Relaxed structures: BaSrPtZn

Films of BaSrPtZn with (11-20) faces were cut to different thicknesses. Each has the bulk's composition, and bare surfaces. Indices refer to the conventional cell of the ordered crystal (R3m). The in-plane lattice was held at the bulk's, and all atoms relaxed.

BaSrPtZn (R3m), relaxed in PBEsol:
{"group": "R3m", "cell": {"a": 4.436, "c": 23.776}, "sites": [["Ba", "3a", 0, 0, 0.001], ["Pt", "3a", 0, 0, 0.7553], ["Sr", "3a", 0, 0, 0.169], ["Zn", "3a", 0, 0, 0.4223]]}

The (11-20) surface of BaSrPtZn (R3m), 4.4 Å film, relaxed in r2SCAN:
8
Lattice="8.5683 0.0557 0 -2.3825 7.3711 0 0 0 15.2183" pbc="T T F"
Zn 4.072 7.296 6.069
Ba 7.113 4.154 6.37
Sr 3.239 2.875 6.693
Pt 4.595 5.391 7.563
Pt 5.786 1.705 7.655
Sr 2.047 6.561 8.525
Ba 8.305 0.469 8.848
Zn 5.263 3.61 9.15

The (11-20) surface of BaSrPtZn (R3m), 4.4 Å film, relaxed in PBEsol:
8
Lattice="8.3286 0.0003 0 -2.3631 7.3112 0 0 0 15.2183" pbc="T T F"
Zn 3.907 7.21 6.056
Ba 6.913 4.065 6.4
Sr 3.106 2.81 6.701
Pt 4.435 5.309 7.547
Pt 5.616 1.653 7.671
Sr 1.925 6.465 8.517
Ba 8.095 0.409 8.818
Zn 5.089 3.554 9.162

The (11-20) surface of BaSrPtZn (R3m), 6.7 Å film, relaxed in r2SCAN:
12
Lattice="8.5683 0.0557 0 -2.3825 7.3711 0 0 0 17.4365" pbc="T T F"
Ba 7.229 3.818 6.372
Zn 6.107 0.515 6.527
Sr 3.43 2.579 6.59
Pt 4.57 5.533 6.688
Ba 0.005 0.023 8.718
Pt 5.654 1.793 8.718
Zn 5.027 4.233 8.718
Sr 2.276 6.039 8.718
Pt 4.57 5.533 10.748
Sr 3.43 2.579 10.847
Zn 6.107 0.515 10.909
Ba 7.229 3.818 11.064

The (11-20) surface of BaSrPtZn (R3m), 6.7 Å film, relaxed in PBEsol:
12
Lattice="8.3286 0.0003 0 -2.3631 7.3112 0 0 0 17.4365" pbc="T T F"
Ba 7.018 3.738 6.419
Zn 5.938 0.478 6.514
Sr 3.298 2.528 6.608
Pt 4.407 5.443 6.686
Ba 0.004 0.008 8.718
Pt 5.494 1.738 8.718
Zn 4.854 4.16 8.718
Sr 2.169 5.966 8.718
Sr 3.298 2.528 10.829
Pt 4.407 5.443 10.75
Zn 5.938 0.478 10.922
Ba 7.018 3.738 11.018

The (11-20) surface of BaSrPtZn (R3m), 8.9 Å film, relaxed in r2SCAN:
16
Lattice="8.5683 0.0557 0 -2.3825 7.3711 0 0 0 19.6548" pbc="T T F"
Zn 6.126 0.479 6.433
Ba 7.17 3.84 6.357
Sr 3.414 2.604 6.625
Pt 4.545 5.489 6.788
Pt 5.714 1.845 8.537
Ba 0.025 0.007 8.638
Sr 2.269 6.097 8.705
Zn 4.972 4.274 8.902
Zn 6.163 0.588 10.752
Sr 3.46 2.411 10.95
Ba -1.166 3.692 11.017
Pt 4.522 5.53 11.118
Pt 5.737 1.803 12.867
Sr 2.222 6.29 13.03
Zn 4.935 4.164 13.222
Ba 8.361 0.155 13.297

The (11-20) surface of BaSrPtZn (R3m), 8.9 Å film, relaxed in PBEsol:
16
Lattice="8.3286 0.0003 0 -2.3631 7.3112 0 0 0 19.6548" pbc="T T F"
Zn 5.956 0.435 6.425
Ba 6.969 3.761 6.418
Sr 3.275 2.554 6.652
Pt 4.387 5.397 6.798
Pt 5.544 1.787 8.532
Ba 0.03 0.009 8.641
Sr 2.151 6.017 8.71
Zn 4.808 4.203 8.915
Zn 5.99 0.547 10.739
Sr 3.333 2.361 10.945
Ba -1.152 3.664 11.014
Pt 4.363 5.443 11.123
Pt 5.568 1.742 12.856
Sr 2.094 6.209 13.003
Ba 8.151 0.106 13.237
Zn 4.774 4.091 13.23
